Relaxed structures: LaLuTaNbO8

In LaLuTaNbO8, every Lu atom was replaced by Sc, Ti or Y. Each began in the structure of LaLuTaNbO8, and the atoms and the lattice relaxed within its symmetry.

LaScTaNbO8 (P2), relaxed in PBEsol (VASP):
{"group": "P2", "cell": {"a": 5.092, "b": 5.667, "c": 5.247, "beta": 94.39}, "sites": [["La", "1b", 0, 0.2251, 0.5], ["Nb", "1c", 0.5, 0.312, 0], ["O", "2e", 0.2435, 0.884, 0.3328], ["O", "2e", 0.2451, 0.0955, 0.8751], ["O", "2e", 0.2569, 0.5926, 0.7784], ["O", "2e", 0.3113, 0.4179, 0.2833], ["Sc", "1a", 0, 0.7966, 0], ["Ta", "1d", 0.5, 0.6862, 0.5]]}

LaTiTaNbO8 (P2), spin-polarized, relaxed in PBEsol (VASP):
{"group": "P2", "cell": {"a": 5.0, "b": 5.708, "c": 5.223, "beta": 92.81}, "sites": [["La", "1b", 0, 0.2091, 0.5], ["Nb", "1c", 0.5, 0.3199, 0], ["O", "2e", 0.2347, 0.8688, 0.3279], ["O", "2e", 0.2387, 0.0957, 0.8882], ["O", "2e", 0.2534, 0.6108, 0.8007], ["O", "2e", 0.3242, 0.4077, 0.3034], ["Ta", "1d", 0.5, 0.6828, 0.5], ["Ti", "1a", 0, 0.822, 0]]}

LaYTaNbO8 (P2), relaxed in r2SCAN (VASP):
{"group": "P2", "cell": {"a": 5.207, "b": 5.594, "c": 5.402, "beta": 96.28}, "sites": [["La", "1b", 0, 0.2342, 0.5], ["Nb", "1c", 0.5, 0.3074, 0], ["O", "2e", 0.2552, 0.0876, 0.8665], ["O", "2e", 0.2567, 0.9037, 0.3452], ["O", "2e", 0.267, 0.5695, 0.7431], ["O", "2e", 0.2782, 0.442, 0.2388], ["Ta", "1d", 0.5, 0.6898, 0.5], ["Y", "1a", 0, 0.7629, 0]]}

LaScTaNbO8 (P2), held on the lattice of LaLuTaNbO8, relaxed in r2SCAN (VASP):
{"group": "P2", "cell": {"a": 5.179, "b": 5.583, "c": 5.371, "beta": 96.13}, "sites": [["La", "1b", 0, 0.2302, 0.5], ["Nb", "1c", 0.5, 0.314, 0], ["O", "2e", 0.2438, 0.0944, 0.8778], ["O", "2e", 0.2443, 0.8852, 0.335], ["O", "2e", 0.2606, 0.592, 0.7727], ["O", "2e", 0.3116, 0.4151, 0.2778], ["Sc", "1a", 0, 0.7988, 0], ["Ta", "1d", 0.5, 0.6835, 0.5]]}

LaScTaNbO8 (P2), held on the lattice of LaLuTaNbO8, relaxed in PBEsol (VASP):
{"group": "P2", "cell": {"a": 5.163, "b": 5.534, "c": 5.345, "beta": 96.53}, "sites": [["La", "1b", 0, 0.231, 0.5], ["Nb", "1c", 0.5, 0.3148, 0], ["O", "2e", 0.2424, 0.8886, 0.3348], ["O", "2e", 0.2434, 0.0912, 0.8776], ["O", "2e", 0.261, 0.589, 0.7704], ["O", "2e", 0.3071, 0.4176, 0.2746], ["Sc", "1a", 0, 0.7975, 0], ["Ta", "1d", 0.5, 0.6839, 0.5]]}
